Relaxed structures: W3MoSSe7

One point defect at a time was put into W3MoSSe7: S-on-Se antisite (site 7 of 7); Se-on-W antisite (site 1 of 3); Mo interstitial. The perfect cell has 36 atoms. Its lattice was held, and the atoms relaxed.

W3MoSSe7 (P3m1), relaxed in rev-vdW-DF2 (VASP):
{"group": "P3m1", "cell": {"a": 3.285, "c": 25.99}, "sites": [["Mo", "1a", 0, 0, 0.6277], ["S", "1a", 0, 0, 0.8118], ["Se", "1a", 0, 0, 0.3108], ["Se", "1a", 0, 0, 0.4411], ["Se", "1a", 0, 0, 0.9361], ["Se", "1b", "1/3", "2/3", 0.0584], ["Se", "1b", "1/3", "2/3", 0.1887], ["Se", "1b", "1/3", "2/3", 0.5629], ["Se", "1b", "1/3", "2/3", 0.6925], ["W", "1a", 0, 0, 0.1235], ["W", "1b", "1/3", "2/3", 0.3759], ["W", "1b", "1/3", "2/3", 0.8705]]}

A neutral S-on-Se antisite (site 7 of 7) in W3MoSSe7 (P3m1), 36-atom cell, relaxed in rev-vdW-DF2 (VASP):
{"group": "P31m", "cell": {"a": 5.689, "c": 25.99}, "sites": [["Mo", "1a", 0, 0, 0.3728], ["Mo", "2b", "1/3", "2/3", 0.373], ["S", "1a", 0, 0, 0.1885], ["S", "1a", 0, 0, 0.5639], ["S", "2b", "1/3", "2/3", 0.1885], ["Se", "1a", 0, 0, 0.0642], ["Se", "1a", 0, 0, 0.6892], ["Se", "2b", "1/3", "2/3", 0.0642], ["Se", "2b", "1/3", "2/3", 0.5577], ["Se", "2b", "1/3", "2/3", 0.6875], ["Se", "3c", 0, 0.6664, 0.3082], ["Se", "3c", 0, 0.6665, 0.8109], ["Se", "3c", 0, 0.6667, 0.9412], ["Se", "3c", 0, 0.6673, 0.4377], ["W", "1a", 0, 0, 0.876], ["W", "2b", "1/3", "2/3", 0.8761], ["W", "3c", 0, 0.6667, 0.1297], ["W", "3c", 0, 0.6711, 0.6228]]}

A neutral Se-on-W antisite (site 1 of 3) in W3MoSSe7 (P3m1), 36-atom cell, spin-polarized, relaxed in rev-vdW-DF2 (VASP):
36
Lattice="0 5.6895 0 -4.9272 -2.8447 0 0 0 25.9897" pbc="T T T"
Se -0.101 -0.049 1.631
Se -3.363 0.153 1.654
Se -1.557 2.714 1.654
Se -2.761 -1.585 3.387
W -1.636 0.878 3.418
W -0.065 3.847 3.418
S -0.085 -0.04 4.94
S -3.371 0.191 4.984
S -1.528 2.688 4.984
Se -3.304 -1.898 7.975
Se -1.659 0.945 7.98
Se -0.019 3.795 7.98
Mo -3.303 -0.002 9.661
Mo -0.018 -0.001 9.662
Mo -1.661 2.844 9.661
Se -3.303 -1.897 11.346
Se -1.661 0.947 11.345
Se -0.018 3.791 11.345
Se -3.309 -0.005 14.524
Se -0.024 -0.005 14.524
Se -1.666 2.84 14.524
W -3.309 -1.901 16.219
W -1.667 0.944 16.219
W -0.024 3.788 16.219
Se -3.309 -0.005 17.913
Se -0.024 -0.005 17.913
Se -1.667 2.84 17.913
Se -3.319 -1.907 21.099
Se -1.676 0.938 21.1
Se -0.034 3.783 21.1
W -3.319 -0.011 22.794
W -0.034 -0.01 22.796
W -1.677 2.835 22.794
Se -3.319 -1.907 24.492
Se -1.677 0.938 24.487
Se -0.034 3.782 24.487

A neutral Mo interstitial in W3MoSSe7 (P3m1), 36-atom cell, relaxed in rev-vdW-DF2 (VASP):
{"group": "P31m", "cell": {"a": 5.689, "c": 25.99}, "sites": [["Mo", "1a", 0, 0, 0.0051], ["Mo", "1a", 0, 0, 0.3736], ["Mo", "2b", "1/3", "2/3", 0.3738], ["S", "3c", 0, 0.3256, 0.1894], ["Se", "1a", 0, 0, 0.5605], ["Se", "1a", 0, 0, 0.6907], ["Se", "2b", "1/3", "2/3", 0.5605], ["Se", "2b", "1/3", "2/3", 0.6909], ["Se", "3c", 0, 0.3524, 0.0639], ["Se", "3c", 0, 0.6502, 0.9448], ["Se", "3c", 0, 0.6663, 0.309], ["Se", "3c", 0, 0.6668, 0.4385], ["Se", "3c", 0, 0.6728, 0.8131], ["W", "1a", 0, 0, 0.1281], ["W", "1a", 0, 0, 0.8806], ["W", "2b", "1/3", "2/3", 0.1326], ["W", "2b", "1/3", "2/3", 0.8772], ["W", "3c", 0, 0.6665, 0.6257]]}
